Monoclinic K2CaBr4 from first principles

The starting structure is a calculated one from the Alexandria database (agm003446380).

Our DFT code relaxed the cell in r2SCAN, with our DFT code's soft PAW datasets, plane waves to 500 eV, Gaussian smearing of 0.02 eV. That geometry also served for G0W0@r2SCAN (VASP). A copy was also relaxed with PBEsol (our DFT code).

Computing times, on virtual CPUs of a shared AMD EPYC server
Method | k-points | One run
r2SCAN (our DFT code) | 6×6×6 | 78 s on 1 CPU
PBEsol (our DFT code) | 6×6×6 | 39 s on 1 CPU
r2SCAN+D4 (our DFT code) | 6×6×6 | 73 s on 1 CPU
MN15-L (VASP) | 6×6×6 | not given
HSE06 (Quantum ESPRESSO) | 3×3×3 | not given
G0W0@r2SCAN (VASP) | 3×3×3 | not given
evGW@r2SCAN (VASP) | 2×2×2 | not given
One run is the wall time to compute the 7-atom cell from scratch, at fixed geometry with those k-points, plus any analysis of its bands, orbitals and charges, which differs between methods.

The G0W0@r2SCAN gap is rough, as its basis and k-mesh aren't fully converged. The formation energy's elemental references include the Br2 molecule.

Band gap (eV): r2SCAN gives 4.98, G0W0@r2SCAN gives 6.83, PBEsol gives 4.19
Formation energy (eV/atom): r2SCAN gives −2.228, PBEsol gives −1.998
Volume per atom (Å³): r2SCAN gives 33.76, PBEsol gives 32.81
Mean static permittivity: r2SCAN gives 6.4, PBEsol gives 6.9
Bulk modulus (GPa): PBEsol gives 14
Harmonic-mean electron mass (m_e): PBEsol gives 0.354

In r2SCAN the valence edge is mainly Br p; the conduction edge is mainly K s and Br s. evGW@r2SCAN tends to overestimate gaps. The self-consistent evGW@r2SCAN in the program VASP gives a band gap of 7.42 eV. The hybrid MN12-SX in the program VASP has no result, as it failed a test of convergence.

At 0 K, r2SCAN finds no imaginary vibration at the zone centre.

The crystal is monoclinic (C2/m). Its primitive cell in extended XYZ format, in Å:
7
Lattice="0 -4.282 0 -7.0547 2.141 0.0165 -2.6273 2.141 -7.8177" pbc="T T T"
K -6.093 0 -5.311
K -3.589 0 -2.49
Ca 0 0 0
Br -3.387 -2.141 -5.068
Br -6.295 2.141 -2.734
Br -1.921 -2.141 -0.543
Br -7.761 2.141 -7.259

Ca has 6 Br at 2.85 to 2.93 Å.